Relaxed structures: HfS2

In HfS2, a fraction x of the S atoms was replaced by Se. Every composition used one cell of 12 atoms with 8 of these sites, and the atoms and the lattice relaxed.

HfSeS (P2/m), relaxed in PBE+D3(BJ):
{"group": "P2/m", "cell": {"a": 5.964, "b": 3.662, "c": 6.336, "beta": 91.17}, "sites": [["Hf", "1a", 0, 0, 0], ["Hf", "1f", 0, 0.5, 0.5], ["S", "2m", 0.2384, 0, 0.6716], ["Se", "2n", 0.2721, 0.5, 0.1715]]}
